Relaxed structures: Hf4ZrS10

Sheets with different numbers of layers were taken from layered Hf4ZrS10, stacked as in the bulk. Each sheet stands free in vacuum, and its atoms and in-plane lattice relaxed.

Hf4ZrS10 (C2/m), relaxed in HSE06+D3 (VASP):
{"group": "C2/m", "cell": {"a": 13.586, "b": 3.625, "c": 13.923, "beta": 91.94}, "sites": [["Hf", "4i", 0.1007, 0, 0.2993], ["Hf", "4i", 0.2002, 0.5, 0.0997], ["S", "4i", 0.0388, 0.5, 0.1854], ["S", "4i", 0.0614, 0, 0.6162], ["S", "4i", 0.1383, 0, 0.9858], ["S", "4i", 0.1629, 0.5, 0.4131], ["S", "4i", 0.2378, 0.5, 0.7864], ["Zr", "2d", 0, 0.5, 0.5]]}

Hf4ZrS10 (C2/m), relaxed in rev-vdW-DF2 (Quantum ESPRESSO):
{"group": "C2/m", "cell": {"a": 13.264, "b": 3.63, "c": 13.857, "beta": 93.36}, "sites": [["Hf", "4i", 0.1006, 0, 0.2996], ["Hf", "4i", 0.2002, 0.5, 0.0998], ["S", "4i", 0.0343, 0.5, 0.1833], ["S", "4i", 0.0659, 0, 0.6182], ["S", "4i", 0.1339, 0, 0.9837], ["S", "4i", 0.1673, 0.5, 0.4154], ["S", "4i", 0.2334, 0.5, 0.7841], ["Zr", "2d", 0, 0.5, 0.5]]}

A sheet of Hf4ZrS10 (C2/m), 1 layer, relaxed in HSE06+D3 (VASP):
15
Lattice="3.6297 0 0 -1.8149 15.7179 0 0 0 15.9222" pbc="T T F"
S 1.815 2.088 6.535
S 0 5.211 6.522
S 1.815 8.404 6.519
S 0 11.537 6.524
S 1.815 14.671 6.529
Hf 0 3.13 7.97
Zr 1.815 6.287 7.961
Hf 0 9.443 7.953
Hf 1.815 12.578 7.959
Hf 0 15.713 7.963
S 0 1.036 9.398
S 1.815 4.169 9.403
S 0 7.362 9.4
S 1.815 10.485 9.387
S 0 13.62 9.393

A sheet of Hf4ZrS10 (C2/m), 1 layer, relaxed in rev-vdW-DF2 (Quantum ESPRESSO):
15
Lattice="3.6409 0 0 -1.8204 15.7212 0 0 0 15.9222" pbc="T T F"
S 1.82 2.09 6.519
S 0 5.216 6.507
S 1.82 8.404 6.505
S 0 11.539 6.51
S 1.82 14.675 6.514
Hf 0 3.134 7.968
Zr 1.82 6.288 7.961
Hf 0 9.442 7.954
Hf 1.82 12.58 7.959
Hf 0 15.717 7.963
S 0 1.037 9.412
S 1.82 4.172 9.417
S 0 7.36 9.415
S 1.82 10.485 9.403
S 0 13.622 9.408

A sheet of Hf4ZrS10 (C2/m), 1 layer, relaxed in r2SCAN+D3(BJ) (VASP):
15
Lattice="3.642 0 0 -1.821 15.738 0 0 0 15.9222" pbc="T T F"
S 1.821 2.09 6.537
S 0 5.214 6.521
S 1.821 8.419 6.52
S 0 11.554 6.527
S 1.821 14.691 6.531
Hf 0 3.132 7.97
Zr 1.821 6.295 7.961
Hf 0 9.457 7.953
Hf 1.821 12.595 7.959
Hf 0 15.732 7.963
S 0 1.036 9.396
S 1.821 4.171 9.402
S 0 7.375 9.401
S 1.821 10.499 9.385
S 0 13.636 9.391

A sheet of Hf4ZrS10 (C2/m), 2 layers, relaxed in HSE06+D3 (VASP):
30
Lattice="3.627 0 0 -1.8135 15.708 0 0 0 21.7431" pbc="T T F"
S 1.814 2.087 6.425
S 0 5.209 6.413
S 1.814 8.399 6.411
S 0 11.531 6.417
S 1.814 14.663 6.42
Hf 0 9.438 7.846
Hf 0 3.129 7.86
Zr 1.814 6.283 7.854
Hf 1.814 12.571 7.852
Hf 0 15.703 7.855
S 0 1.037 9.288
S 1.814 4.167 9.293
S 0 7.357 9.291
S 1.814 10.479 9.279
S 0 13.612 9.284
S 1.814 2.065 12.452
S 0 5.255 12.45
S 1.814 8.386 12.455
S 0 11.518 12.459
S 1.814 14.651 12.464
Zr 0 3.139 13.889
Hf 1.814 6.294 13.883
Hf 0 9.427 13.888
Hf 1.814 12.559 13.891
Hf 0 15.692 13.897
S 0 1.023 15.332
S 1.814 4.213 15.33
S 0 7.335 15.318
S 1.814 10.468 15.323
S 0 13.6 15.327

A sheet of Hf4ZrS10 (C2/m), 2 layers, relaxed in rev-vdW-DF2 (Quantum ESPRESSO):
30
Lattice="3.6387 0 0 -1.8194 15.711 0 0 0 21.7431" pbc="T T F"
S 1.819 2.091 6.502
S 0 5.215 6.49
S 1.819 8.401 6.49
S 0 11.533 6.496
S 1.819 14.667 6.499
Zr 1.819 6.285 7.947
Hf 0 9.437 7.941
Hf 1.819 12.573 7.945
Hf 0 15.708 7.949
Hf 0 3.134 7.951
S 0 1.039 9.399
S 1.819 4.171 9.404
S 0 7.356 9.404
S 1.819 10.48 9.392
S 0 13.615 9.397
S 1.819 2.069 12.339
S 0 5.254 12.339
S 1.819 8.385 12.344
S 0 11.52 12.346
S 1.819 14.655 12.351
Zr 0 3.139 13.796
Hf 1.819 6.29 13.792
Hf 0 9.427 13.794
Hf 1.819 12.562 13.798
Hf 0 15.698 13.802
S 0 7.334 15.241
S 1.819 10.468 15.244
S 0 13.602 15.247
S 0 1.023 15.253
S 1.819 4.21 15.253

A sheet of Hf4ZrS10 (C2/m), 2 layers, relaxed in r2SCAN+D3(BJ) (VASP):
30
Lattice="3.6386 0 0 -1.8193 15.7237 0 0 0 21.7431" pbc="T T F"
S 1.819 2.089 6.503
S 0 5.212 6.488
S 1.819 8.413 6.487
S 0 11.545 6.494
S 1.819 14.679 6.498
Hf 0 3.131 7.935
Zr 1.819 6.29 7.93
Hf 0 9.45 7.92
Hf 1.819 12.585 7.927
Hf 0 15.719 7.93
S 0 1.037 9.362
S 1.819 4.167 9.369
S 0 7.369 9.369
S 1.819 10.491 9.353
S 0 13.626 9.359
S 1.819 2.062 12.374
S 0 5.264 12.374
S 1.819 8.395 12.381
S 0 11.529 12.385
S 1.819 14.664 12.39
Zr 0 3.141 13.813
Hf 1.819 6.3 13.808
Hf 0 9.436 13.813
Hf 1.819 12.571 13.816
Hf 0 15.706 13.823
S 0 7.342 15.24
S 1.819 10.477 15.245
S 0 13.611 15.249
S 0 1.019 15.256
S 1.819 4.22 15.255
